Cubic Sc2Zr6O from first principles

Sc2Zr6O was modelled from Sc2Zr6N (Fm-3m) by replacing N by O.

Method
We optimised the atoms and lattice with plane-wave r2SCAN in our DFT code, keeping the symmetry. For comparison we relaxed it with the hybrid HSE06 (our DFT code), PBEsol (our DFT code) and the machine-learned potential MACE-MPA-0.

Computing times, on virtual CPUs of a shared AMD EPYC server
Method | k-points | One run
r2SCAN (our DFT code) | 6×6×6 | 27 s on 1 CPU
PBEsol (our DFT code) | 6×6×6 | 22 s on 1 CPU
LAK (VASP) | 6×6×6 | not given
rMS-RPBEl (VASP) | 6×6×6 | not given
HSE06 (our DFT code) | 6×6×6 | 31 s on 6 CPUs
HISS (our DFT code) | 6×6×6 | 41 s on 6 CPUs
MACE-MPA-0 | n/a | under 1 s on 1 CPU
One run is the wall time to compute the 9-atom cell from scratch, at fixed geometry with those k-points, plus any analysis of its bands, orbitals and charges, which differs between methods.

The resistivity is only the part that phonons cause in a perfect, ordered crystal, by the Boltzmann equation with harmonic phonons and no thermal expansion. In tests, half of 74 compounds measured 1.1 to 2 times r2SCAN's value, or 1.2 to 2.1 times PBEsol's, in part from their defects. A quarter measured more, carbides often several times as much, and a few about a third less than was computed. Oxides are less sure: in IrO₂, both functionals give only about a quarter of a clean crystal's value. HSE06 tends to make a metal's bands too wide and its moments too large, so a GGA is often nearer to measurement. The density of states is a broadened average over interpolated bands, and can be 20% or more from the value at the Fermi level itself.

Properties
Property | r2SCAN | HSE06 | PBEsol | MACE-MPA-0
Formation energy (eV/atom) | −0.620 | −0.584 | −0.615 | −0.588
Volume per atom (Å³) | 21.00 | 20.95 | 20.15 | 20.97
Resistivity from phonons at 300 K (mean over directions), in μΩ cm | 54 | n/a | 41 | n/a
Bulk modulus (GPa) | n/a | 103 | 105 | 88
Density of states at E_F (states/eV per atom) | 0.96 | 0.55 | 1.05 | n/a
Shear modulus (GPa) | n/a | 47 | 42 | 30
Debye temperature from elasticity (K) | n/a | 346 | 325 | 279

It has no band gap in r2SCAN, and the states at the Fermi level are mainly Zr d. It has none in HSE06 or HISS either.

Stability
At 0 K, r2SCAN finds no imaginary vibration in a supercell of 72 atoms.

Structure
Cubic, Fm-3m (No. 225), with a = 9.110 Å
O 4a (0, 0, 0)
Sc 8c (1/4, 1/4, 1/4)
Zr 24e (0, 0, 0.255)